Relaxed structures: Ga2Te5

In Ga2Te5, one Te atom in 20 (3-fold site) was replaced by Ta or Ir. All runs used one cell of 28 atoms, in which the atoms and the lattice relaxed.

Ta substituting for Te (3-fold site) in Ga2Te5 (I4/m), 1 in 20, spin-polarized, relaxed in r2SCAN (VASP):
28
Lattice="-0.2054 -8.0326 -6.8076 -0.2054 -8.0326 6.8076 -8.1185 -0.2054 -6.8076" pbc="T T T"
Te -7.083 -10.802 -10.207
Ga -4.278 -8.072 -8.556
Ga -7.997 -12.642 -8.383
Te -5.644 -9.63 -6.808
Te -8.154 -8.411 -6.808
Te -3.159 -6.379 -6.808
Te -6.824 -5.542 -6.808
Ga -7.997 -12.642 -5.232
Ga -4.278 -8.072 -5.06
Te -5.998 -14.67 -3.493
Te -1.467 -5.521 -3.463
Te -4.169 -4.053 -3.492
Te -7.083 -10.802 -3.408
Te -2.794 -9.468 -3.369
Te -4.374 -12.086 -3.316
Te -5.792 -6.637 -3.315
Ga -4.202 -8.058 -1.684
Ga -0.228 -4.01 -1.71
Te -0.629 -15.635 0
Te -1.429 -10.83 0
Te -5.731 -9.373 0
Ta -6.384 -6.353 0
Te -3.387 -6.217 0
Te -1.846 -2.854 0
Ga -4.202 -8.058 1.684
Ga -0.228 -4.01 1.71
Te -2.794 -9.468 3.369
Te -1.467 -5.521 3.463

Ta substituting for Te (3-fold site) in Ga2Te5 (I4/m), 1 in 20, spin-polarized, relaxed in PBEsol (GPAW):
28
Lattice="-0.1704 -7.7647 -6.615 -0.1704 -7.7647 6.615 -7.8604 -0.1697 -6.615" pbc="T T T"
Te -6.812 -10.273 -9.861
Ga -4.154 -7.776 -8.333
Ga -7.693 -12.183 -8.062
Te -5.506 -9.376 -6.615
Te -7.984 -8.047 -6.615
Te -3.063 -6.01 -6.615
Te -6.487 -5.32 -6.615
Ga -7.693 -12.183 -5.168
Ga -4.154 -7.776 -4.897
Te -5.882 -14.142 -3.532
Te -6.812 -10.273 -3.369
Te -1.417 -5.44 -3.379
Te -4.179 -11.663 -3.28
Te -2.51 -9.159 -3.333
Te -4.009 -3.898 -3.335
Te -5.712 -6.377 -3.083
Ga -0.188 -3.842 -1.692
Ga -3.954 -7.856 -1.607
Te -0.596 -15.121 0
Te -1.565 -10.436 0
Te -5.536 -9.208 0
Ta -6.022 -6.211 0
Te -3.087 -5.948 0
Te -1.901 -2.739 0
Ga -3.954 -7.856 1.607
Ga -0.188 -3.842 1.692
Te -2.51 -9.159 3.333
Te -1.417 -5.44 3.379

Ir substituting for Te (3-fold site) in Ga2Te5 (I4/m), 1 in 20, relaxed in r2SCAN (VASP):
28
Lattice="0.0006 -7.7339 -7.0047 0.0006 -7.7339 7.0047 -8.0085 0.0005 -7.0047" pbc="T T T"
Te -6.684 -10.196 -10.608
Te -5.612 -6.537 -10.337
Ga -4.02 -7.994 -8.796
Ga -7.733 -11.714 -8.653
Te -7.286 -14.557 -7.005
Ir -6.024 -12.338 -7.005
Te -5.267 -9.758 -7.005
Te -7.807 -8.14 -7.005
Te -2.903 -6.479 -7.005
Te -6.572 -5.17 -7.005
Ga -7.733 -11.714 -5.357
Ga -4.02 -7.994 -5.214
Te -4.019 -3.923 -3.756
Te -5.612 -6.537 -3.672
Te -1.335 -5.35 -3.621
Te -6.684 -10.196 -3.402
Te -2.51 -9.042 -3.315
Te -4.018 -11.657 -3.249
Ga -4.114 -7.568 -1.762
Ga -0.13 -3.933 -1.723
Te -1.476 -10.41 0
Te -5.479 -9.052 0
Te -3.496 -5.64 0
Te -1.487 -2.481 0
Ga -0.13 -3.933 1.723
Ga -4.114 -7.568 1.762
Te -2.51 -9.042 3.315
Te -1.335 -5.35 3.621

Ir substituting for Te (3-fold site) in Ga2Te5 (I4/m), 1 in 20, relaxed in PBEsol (GPAW):
28
Lattice="0.0248 -7.5306 -6.8961 0.0248 -7.5306 6.8961 -7.6882 0.0255 -6.8961" pbc="T T T"
Te -6.409 -9.785 -10.415
Te -5.454 -6.357 -10.204
Ga -3.786 -7.734 -8.661
Ga -7.441 -11.392 -8.514
Te -7.014 -14.238 -6.896
Ir -5.722 -12.03 -6.896
Te -5 -9.492 -6.896
Te -7.535 -7.844 -6.896
Te -2.686 -6.123 -6.896
Te -6.179 -5.021 -6.896
Ga -7.441 -11.392 -5.279
Ga -3.786 -7.734 -5.132
Te -3.866 -3.803 -3.652
Te -5.454 -6.357 -3.588
Te -1.294 -5.317 -3.532
Te -6.409 -9.785 -3.377
Te -2.239 -8.81 -3.279
Te -3.841 -11.333 -3.244
Ga -3.887 -7.401 -1.72
Ga -0.121 -3.816 -1.691
Te -1.554 -10.155 0
Te -5.204 -8.962 0
Te -3.254 -5.457 0
Te -1.49 -2.323 0
Ga -3.887 -7.401 1.72
Ga -0.121 -3.816 1.691
Te -2.239 -8.81 3.279
Te -1.294 -5.317 3.532
